Crystal record: ReSnS2Se2 (P-3m1)

This crystal was modelled from TaSnS2Se2 (P-3m1; itself made from SnS2 by substitution) by replacing Ta by Re.

How was it computed?
rVV10: plane-wave DFT (our DFT code), gave the structure
LDA+SOC: plane-wave DFT (VASP), at the rVV10 geometry
mBEEF: meta-GGA DFT (VASP), at the rVV10 geometry

Computing times, on virtual CPUs of a shared AMD EPYC server
Method | k-points | One run
rVV10 (our DFT code) | 12×12×3 | 54 s on 1 CPU
LDA+SOC (VASP) | 12×12×3 | not given
mBEEF (VASP) | 12×12×3 | not given
HSE06 (our DFT code) | 10×10×3 | 1.8 min on 8 CPUs
One run is the wall time to compute the 6-atom cell from scratch, at fixed geometry with those k-points, plus any analysis of its bands, orbitals and charges, which differs between methods.

A machine-learned potential finds that this structure, once disturbed, distorts and gains at least 170 meV per atom. The formation energy's elemental references include the S8 molecule. mBEEF is a meta-GGA that was fitted to molecules, solids and adsorption together. The density of states is a broadened average over interpolated bands, and can be 20% or more from the value at the Fermi level itself. Bulk ReSnS2Se2 was computed with parallel spins. At its relaxed geometry under rVV10, the lower of two antiparallel starts ends within 15 meV per magnetic atom, so the true order is left open. The geometry comes from the rVV10 functional, which tends to make lattice constants too large, by up to about 3%.

What does the calculation predict?
Method | Formation energy (eV/atom) | Spin moment per atom (μB) | Volume per atom (Å³) | Density of states at E_F (states/eV per atom)
rVV10 | −0.194 | 0.15 | 22.48 | 0.55
LDA+SOC | n/a | 0.01 | n/a | 0.71
mBEEF | n/a | 0.28 | n/a | 0.52

It has no band gap in rVV10, and the states at the Fermi level are mainly Re d and Se p. The hybrid HSE06 in our DFT code disagrees on the spin moment per atom, giving 0.50 μB.

What is known of its stability?
At 0 K, rVV10 finds no imaginary vibration at the zone centre.

Where are the atoms?
The crystal is trigonal (P-3m1). Its primitive cell in POSCAR format:
ReSnS2Se2
1.0
3.6686 0 0
-1.8343 3.1771 0
0 0 11.5704
S Se Sn Re
2 2 1 1
Direct
0.6667 0.3333 0.3685
0.3333 0.6667 0.6315
0.3333 0.6667 0.1271
0.6667 0.3333 0.8729
0 0 0.5
0 0 0